Relaxed structures: Sn2MgO3

In Sn2MgO3, every Mg atom was replaced by Cu or Cd. Each began in the structure of Sn2MgO3, and the atoms and the lattice relaxed within its symmetry.

Sn2MgO3 (Pmn21), relaxed in r2SCAN+D3(BJ) (VASP):
{"group": "Pmn2_1", "cell": {"a": 3.324, "b": 4.714, "c": 14.141}, "sites": [["Mg", "2a", 0, 0.0491, 0.5024], ["O", "2a", 0, 0.2433, 0.2692], ["O", "2a", 0, 0.7725, 0.6023], ["O", "2a", 0, 0.9311, 0.9366], ["Sn", "2a", 0, 0.0303, 0.7952], ["Sn", "2a", 0, 0.4733, 0.1444]]}

Sn2MgO3 (Pmn21), relaxed in rev-vdW-DF2 (VASP):
{"group": "Pmn2_1", "cell": {"a": 3.369, "b": 4.73, "c": 14.411}, "sites": [["Mg", "2a", 0, 0.0261, 0.4997], ["O", "2a", 0, 0.2551, 0.2707], ["O", "2a", 0, 0.7626, 0.6022], ["O", "2a", 0, 0.9381, 0.937], ["Sn", "2a", 0, 0.0225, 0.7947], ["Sn", "2a", 0, 0.4838, 0.1458]]}

Sn2CuO3 (Pmmn), relaxed in rev-vdW-DF2 (VASP):
{"group": "Pmmn", "origin": 2, "cell": {"a": 3.385, "b": 11.032, "c": 4.718}, "sites": [["Cu", "2b", 0.25, 0.75, 0.7726], ["O", "2a", 0.25, 0.25, 0.9614], ["O", "4e", 0.25, 0.6056, 0.4928], ["Sn", "4e", 0.25, 0.074, 0.7775]]}

Sn2CdO3 (Pmn21), unstable to distortion according to a learned potential, relaxed in r2SCAN+D3(BJ) (VASP):
{"group": "Pmn2_1", "cell": {"a": 3.447, "b": 4.579, "c": 14.568}, "sites": [["Cd", "2a", 0, 0.0745, 0.5121], ["O", "2a", 0, 0.2732, 0.2651], ["O", "2a", 0, 0.6928, 0.6022], ["O", "2a", 0, 0.8724, 0.9272], ["Sn", "2a", 0, 0.5294, 0.1494], ["Sn", "2a", 0, 0.9927, 0.794]]}

Sn2CdO3 (Pmn21), unstable to distortion according to a learned potential, relaxed in rev-vdW-DF2 (VASP):
{"group": "Pmn2_1", "cell": {"a": 3.496, "b": 4.586, "c": 14.734}, "sites": [["Cd", "2a", 0, 0.0216, 0.5061], ["O", "2a", 0, 0.3116, 0.2683], ["O", "2a", 0, 0.6711, 0.6046], ["O", "2a", 0, 0.8686, 0.9292], ["Sn", "2a", 0, 0.5607, 0.1495], ["Sn", "2a", 0, 0.9615, 0.7923]]}

Sn2CdO3 (Pmn21), held on the lattice of Sn2MgO3, relaxed in r2SCAN+D3(BJ) (VASP):
{"group": "Pmn2_1", "cell": {"a": 3.323, "b": 4.714, "c": 14.149}, "sites": [["Cd", "2a", 0, 0.9825, 0.5096], ["O", "2a", 0, 0.3658, 0.2702], ["O", "2a", 0, 0.6282, 0.6042], ["O", "2a", 0, 0.8666, 0.9298], ["Sn", "2a", 0, 0.6114, 0.1485], ["Sn", "2a", 0, 0.9125, 0.7877]]}

Sn2CdO3 (Pmn21), held on the lattice of Sn2MgO3, relaxed in rev-vdW-DF2 (VASP):
{"group": "Pmn2_1", "cell": {"a": 3.369, "b": 4.73, "c": 14.42}, "sites": [["Cd", "2a", 0, 0.955, 0.5033], ["O", "2a", 0, 0.3801, 0.2722], ["O", "2a", 0, 0.6254, 0.6048], ["O", "2a", 0, 0.8665, 0.9323], ["Sn", "2a", 0, 0.6185, 0.1484], ["Sn", "2a", 0, 0.9017, 0.7891]]}
